Crystal record: KRbLaSbSe4 (P2/m)

KRbLaSbSe4 was derived from Rb2LaBiSe4 (P2/m) by replacing 50% of the Rb by K in an ordered pattern, then replacing Bi by Sb.

Method
Our DFT code relaxed the cell in r2SCAN, with our DFT code's soft PAW datasets, plane waves to 500 eV, Gaussian smearing of 0.02 eV. That geometry also served for the hybrid HSE06 (VASP). A copy was also relaxed with PBEsol (our DFT code).

Computing times, on virtual CPUs of a shared AMD EPYC server
Method | k-points | One run
r2SCAN (our DFT code) | 4×6×4 | 66 s on 1 CPU
PBEsol (our DFT code) | 4×6×4 | 47 s on 1 CPU
r2SCAN+SOC (our DFT code) | 4×6×4 | 60 s on 4 CPUs
MS-B86bl (VASP) | 4×6×4 | not given
r2SCAN50 (our DFT code) | 2×4×2 | 2.4 min on 1 CPU
HSE06 (VASP) | 2×4×2 | not given
One run is the wall time to compute the 8-atom cell from scratch, at fixed geometry with those k-points, plus any analysis of its bands, orbitals and charges, which differs between methods.

A machine-learned potential finds that this structure, once disturbed, distorts and gains at least 6 meV per atom. Spin-orbit coupling is left out of the properties listed below, though the crystal holds Sb.

Structure
The crystal is monoclinic (P2/m). Its primitive cell in JSON:
{"lattice_angstrom": [[7.5438, 0.0, 0.0091], [0.0, 4.3473, 0.0], [-2.5159, 0.0, 7.8116]], "species": ["Se", "Se", "Se", "Se", "K", "Rb", "La", "Sb"], "fractional": [[0.2428, 0.0, 0.705], [0.7572, 0.0, 0.295], [0.272, 0.5, 0.296], [0.728, 0.5, 0.704], [0.0, 0.0, 0.0], [0.5, 0.5, 0.0], [0.0, 0.5, 0.5], [0.5, 0.0, 0.5]]}

Properties
Band gap (eV): r2SCAN gives 1.55, HSE06 gives 1.85, PBEsol gives 1.31
Formation energy (eV/atom): r2SCAN gives −1.422, PBEsol gives −1.220
Volume per atom (Å³): r2SCAN gives 32.04, PBEsol gives 30.99
Bulk modulus (GPa): PBEsol gives 36

In r2SCAN the gap is indirect; the valence edge is mainly Se p. r2SCAN50 typically makes a semiconductor's gap 2.2 eV too wide. The hybrid r2SCAN50 in our DFT code disagrees on the band gap, giving 3.69 eV.

Stability
At 0 K, r2SCAN finds it unstable, with imaginary vibration at the zone centre (down to 63i cm⁻¹).